Monoclinic Mg2Ga2AlVS6Se2 from first principles

This crystal was derived from HgGaAlS3Se (P1) by replacing Hg by Mg, then rearranging the Ga and Mg atoms into a pattern of space group Cm, then replacing 50% of the Al by V in an ordered pattern.

We optimised the atoms and lattice with plane-wave r2SCAN in VASP, keeping the symmetry. We then ran the hybrid HSE06 (VASP) on the result. For comparison we relaxed it with PBEsol (GPAW).

Computing times, on virtual CPUs of a shared Intel Xeon server
Method | k-points | One run
r2SCAN (VASP) | 4×4×4 | not given
PBEsol (GPAW) | 4×4×4 | 3.7 min on 8 CPUs
rSCAN (VASP) | 4×4×4 | not given
MVS (VASP) | 4×4×4 | not given
HSE06 (VASP) | 3×3×2 | not given
PBEsol+DMFT (w2dynamics) | 6×6×4 | not given
One run is the wall time to compute the 14-atom cell from scratch, at fixed geometry with those k-points, plus any analysis of its bands, orbitals and charges, which differs between methods. DMFT's k-points and times are for primitive cells, which can have fewer atoms, and one run covers its bands and all the iterations of its loop.

The formation energy's elemental references include the S8 molecule. Optical values are for the mean permittivity over polarisations, from direct transitions, broadened by 0.1 eV or more, and lack excitons, local fields and phonons. They have a k-mesh of their own (6×6×6), which can leave them a few per cent off. For HSE06 they come from the transitions of r2SCAN, all moved by the difference between the direct gaps, which can jump by a few tenths of an eV where that gap changes its k-point or its bands. The onset of absorption is not the band gap. In tests on known crystals, it was typically 23% too low in PBEsol and 8% too low in r2SCAN, but 9% too high with the hybrid HSE06. Where d or f shells are partly filled, semilocal DFT can put their empty levels several eV too low, or make an insulator a metal, and the spectrum is then far off. The spins were started parallel, and another order may lie lower.

The crystal is monoclinic, Cm (No. 8), with a = 10.672 Å, b = 7.772 Å, c = 7.805 Å, β = 90.4°. Its sites are V 2a (0.4975, 0, 0.764); Al 2a (0.9988, 0, 0.244); S 2a (0.6325, 0, 0.000), 2a (0.1099, 0, 0.483), 4b (0.3794, 0.249, 0.758), 4b (0.3832, 0.255, 0.235); Ga 4b (0.2601, 0.256, 0.997); Mg 4b (0.2476, 0.245, 0.494); Se 2a (0.1229, 0, 0.983), 2a (0.6003, 0, 0.495).

At 0 K, the machine-learned potential MACE-MPA-0 finds no imaginary vibration in a supercell of 56 atoms.

Property | r2SCAN | HSE06 | PBEsol
Band gap (eV) | 0.97 | 2.24 | 0.21
Formation energy (eV/atom) | −1.103 | n/a | −0.876
Spin moment per atom (μB) | 0.14 | 0.14 | 0.14
Volume per atom (Å³) | 23.12 | n/a | 22.68
Onset of strong absorption (10 per μm), in eV | 3.01 | 4.16 | 2.52

In r2SCAN the valence edge is mainly V d; the conduction edge is mainly V d. Dynamical mean-field theory (PBEsol+DMFT in w2dynamics; U = 4.9 eV and J = 0.64 eV on V d; a static U of 3 eV on S p and 3 eV on Se p) describes the paramagnet at 600 K. Such results depend on U and J, and a gap is typically 0.6 eV off. The paramagnet is an insulator, whose states are 71% V d just below the gap and 65% just above. It has a gap of about 1.0 eV and unscreened d moments of up to 2.0 μB.